Computed properties of C3Br5AuClN (P21/m)

This crystal was built from C3H5AuClN (P21) by replacing H by Br.

How was it computed?
Structure relaxed by HSE06+D3 in the program VASP. Relaxed separately: r2SCAN+D3(BJ) (our DFT code) and the machine-learned potential PET-OMAD-S+D3(BJ).

Computing times, on virtual CPUs of a shared AMD EPYC server
Method | k-points | One run
HSE06+D3 (VASP) | 3×2×1 | not given
r2SCAN+D3(BJ) (our DFT code) | 3×2×1 | 61 s on 1 CPU
r2SCAN+D4 (VASP) | 3×2×1 | not given
MS-B86bl (VASP) | 3×2×1 | not given
DSH (VASP) | 2×1×1 | not given
PET-OMAD-S+D3(BJ) | n/a | under 1 s on 1 CPU
One run is the wall time to compute the 22-atom cell from scratch, at fixed geometry with those k-points, plus any analysis of its bands, orbitals and charges, which differs between methods. One run of DSH (VASP) leaves out the run for its permittivity. Semilocal runs correct the energies, forces and stresses of HSE06+D3 (VASP) for a coarse k-mesh, and a single run's time leaves them out.

An atom moved by 1.6 Å as the cell relaxed, so its bonds may not be those that it was built with. The cell's proportions changed by 78% as it relaxed. The formation energy's elemental references include the Br2 molecule and diamond-cubic C. HSE06+D3 (VASP): In tests on layered crystals, this functional mostly had a layer's own lattice within 1%, but put the layers 2 to 3% too far apart. The HSE06+D3 k-mesh is coarse, which can put its gap about 0.05 eV off. A review of the runs doubts the volume per atom, band gap and harmonic-mean electron mass, as the cell's symmetry or starting geometry may have kept it from a lower structure.

What does the calculation predict?
Property | HSE06+D3 | r2SCAN+D3(BJ) | PET-OMAD-S+D3(BJ)
Band gap (eV) | 3.83 | 2.70 | n/a
Formation energy (eV/atom) | n/a | 0.056 | 0.082
Volume per atom (Å³) | 26.65 | 24.89 | 22.83
Harmonic-mean electron mass (m_e) | n/a | 1.226 | n/a

The hybrid DSH in the program VASP disagrees on the band gap, giving 5.34 eV.

What is known of its stability?
At 0 K, rVV10 in our DFT code finds a vibration that is very soft or unstable. In r2SCAN+D3(BJ) it is unstable against its elements.

Where are the atoms?
data_C3Br5AuClN
_symmetry_space_group_name_H-M 'P21/m'
_symmetry_Int_Tables_number 11
_cell_length_a 6.664
_cell_length_b 9.906
_cell_length_c 9.072
_cell_angle_alpha 90
_cell_angle_beta 101.8
_cell_angle_gamma 90
loop_
_atom_site_label
_atom_site_fract_x
_atom_site_fract_y
_atom_site_fract_z
Br1 0.2635 0.0901 0.1417
Br2 0.4395 0.25 0.4794
Br3 0.7599 0.0901 0.3335
C1 0.3479 0.75 0.0381
C2 0.4369 0.25 0.164
C3 0.5904 0.25 0.3202
N1 0.5455 0.25 0.0484
Cl1 0.1001 0.25 0.7043
Au1 0.1508 0.75 0.1638